Hexagonal Sc2TiZn6 from first principles

This crystal was modelled from Sc2HfZn6 (P6/mmm) by replacing Hf by Ti.

Method
Our DFT code relaxed the cell in r2SCAN, with our DFT code's soft PAW datasets, plane waves to 500 eV, Gaussian smearing of 0.1 eV. That geometry also served for the hybrid HSE06 (our DFT code). A copy was also relaxed with PBEsol (our DFT code).

Computing times, on virtual CPUs of a shared AMD EPYC server
Method | k-points | One run
r2SCAN (our DFT code) | 5×5×10 | 56 s on 1 CPU
r2SCAN (VASP) | 5×5×10 | not given
PBEsol (our DFT code) | 5×5×10 | 35 s on 1 CPU
MS-PBEl (VASP) | 5×5×10 | not given
r2SCAN (our DFT code, second run) | 5×5×10 | 42 s on 1 CPU
HSE06 (our DFT code) | 5×5×10 | 81 s on 8 CPUs
One run is the wall time to compute the 9-atom cell from scratch, at fixed geometry with those k-points, plus any analysis of its bands, orbitals and charges, which differs between methods.

r2SCAN tends to overstate a metal's moments. HSE06 tends to make a metal's bands too wide and its moments too large, so a GGA is often nearer to measurement. Bulk Sc2TiZn6 was computed with parallel spins. At its relaxed geometry under PBEsol, one antiparallel start ends within 15 meV per magnetic atom, so the true order is left open. That test may not hold for r2SCAN, which finds much larger moments.

Structure
The crystal is hexagonal (P6/mmm). Its primitive cell in JSON:
{"lattice_angstrom": [[7.4211, 0.0, 0.0], [-3.7105, 6.4268, 0.0], [0.0, 0.0, 3.0859]], "species": ["Sc", "Sc", "Zn", "Zn", "Zn", "Zn", "Zn", "Zn", "Ti"], "fractional": [[0.3333, 0.6667, 0.0], [0.6667, 0.3333, 0.0], [0.3299, 0.0, 0.5], [0.6701, 0.0, 0.5], [0.3299, 0.3299, 0.5], [0.6701, 0.6701, 0.5], [0.0, 0.3299, 0.5], [0.0, 0.6701, 0.5], [0.0, 0.0, 0.0]]}

Stability
At 0 K, PBEsol finds no imaginary vibration at the zone centre.

Properties
Property | r2SCAN | HSE06 | PBEsol
Formation energy (eV/atom) | −0.344 | n/a | −0.310
Spin moment per atom (μB) | 0.15 | 0.16 | 0.04
Volume per atom (Å³) | 16.35 | n/a | 15.90
Bulk modulus (GPa) | n/a | n/a | 96

It has no band gap in r2SCAN, and the states at the Fermi level are mainly Sc d and Ti d. It has none in HSE06 either.